Computed properties of LuAuH2F2 (R3m)

LuAuH2F2 was built from LuAgH2F2 (R3m; itself made from CaF2 by substitution) by replacing Ag by Au.

We optimised the atoms and lattice with plane-wave PBE+D3(BJ) in VASP, keeping the symmetry. We then ran r2SCAN+D4 (VASP) on the result. For comparison we relaxed it with the machine-learned potential PET-MAD-S 1.6+D3(BJ).

Computing times, on virtual CPUs of a shared server
Method | k-points | One run
PBE+D3(BJ) (VASP) | 8×8×8 | 91 s on 1 CPU
r2SCAN+D4 (VASP) | 8×8×8 | 5.1 min on 1 CPU
PET-MAD-S 1.6+D3(BJ) | n/a | under 1 s on 1 CPU
One run is the wall time to compute the 6-atom cell from scratch, at fixed geometry with those k-points, plus any analysis of its bands, orbitals and charges, which differs between methods.

A machine-learned potential finds that this structure, once disturbed, distorts and gains at least 181 meV per atom. PBE+D3(BJ) (VASP): With the Lu_3 pseudopotential, Lu's bonds to O and F come out up to about 1% shorter than in all-electron runs with the same functional, and volumes up to 4% smaller.

data_LuAuH2F2
_symmetry_space_group_name_H-M 'R3m'
_symmetry_Int_Tables_number 160
_cell_length_a 3.449
_cell_length_b 3.449
_cell_length_c 25.505
_cell_angle_alpha 90
_cell_angle_beta 90
_cell_angle_gamma 120
loop_
_atom_site_label
_atom_site_fract_x
_atom_site_fract_y
_atom_site_fract_z
H1 0 0 0.1389
H2 0 0 0.6373
F1 0 0 0.356
F2 0 0 0.9085
Au1 0 0 0.4751
Lu1 0 0 0.9842

Lu has 4 F at 1.93 to 2.22 and 3 H at 2.02 Å.

Property | Method and value
Band gap (eV) | PBE+D3(BJ) gives 0.00, r2SCAN+D4 gives 0.11
Formation energy (eV/atom) | PBE+D3(BJ) gives −1.502, PET-MAD-S 1.6+D3(BJ) gives −1.558
Volume per atom (Å³) | PBE+D3(BJ) gives 14.59, PET-MAD-S 1.6+D3(BJ) gives 14.46

It has no band gap in PBE+D3(BJ).

At 0 K, PET-MAD-S 1.6+D3(BJ) finds it unstable, with imaginary vibration at the zone centre (down to 471i cm⁻¹).